Trigonal Hf3Mo2C2N3 from first principles

Hf3Mo2C2N3 was modelled from Hf3Cr2C2N3 (R3m; itself made from HfN by substitution) by replacing Cr by Mo.

We optimised the atoms and lattice with plane-wave PBEsol in our DFT code, keeping the symmetry. We then ran the hybrid HSE06 (our DFT code) on the result. For comparison we relaxed it with the machine-learned potential MACE-MPA-0.

Computing times, on virtual CPUs of a shared AMD EPYC server
Method | k-points | One run
PBEsol (our DFT code) | 12×12×12 | 2.4 min on 1 CPU
r2SCAN (VASP) | 12×12×12 | not given
HSE06 (our DFT code) | 11×11×11 | 70 s on 16 CPUs
MACE-MPA-0 | n/a | under 1 s on 1 CPU
One run is the wall time to compute the 10-atom cell from scratch, at fixed geometry with those k-points, plus any analysis of its bands, orbitals and charges, which differs between methods.

The formation energy's elemental references include diamond-cubic C. HSE06 tends to make a metal's bands too wide and its moments too large, so a GGA is often nearer to measurement. The density of states is a broadened average over interpolated bands, and can be 20% or more from the value at the Fermi level itself.

Property | Method and value
Formation energy (eV/atom) | PBEsol gives −0.999, MACE-MPA-0 gives −1.066
Volume per atom (Å³) | PBEsol gives 11.15, MACE-MPA-0 gives 11.30
Bulk modulus (GPa) | MACE-MPA-0 gives 272
Density of states at E_F (states/eV per atom) | PBEsol gives 0.44, HSE06 gives 0.33

It has no band gap in PBEsol, and the states at the Fermi level are mainly Mo d and Hf d. It has none in HSE06 either.

At 0 K, MACE-MPA-0 finds a vibration that is very soft or unstable.

{"space_group": "R3m (No. 160, hexagonal axes)", "abc_angstrom": [3.199, 3.199, 37.735], "angles": [90, 90, 120], "sites": [["C", "3a", 0, 0, 0.8981], ["C", "3a", 0, 0, 0.0986], ["N", "3a", 0, 0, 0.3031], ["N", "3a", 0, 0, 0.4953], ["N", "3a", 0, 0, 0.7016], ["Mo", "3a", 0, 0, 0.795], ["Mo", "3a", 0, 0, 0.4074], ["Hf", "3a", 0, 0, 0.0028], ["Hf", "3a", 0, 0, 0.5999], ["Hf", "3a", 0, 0, 0.1981]]}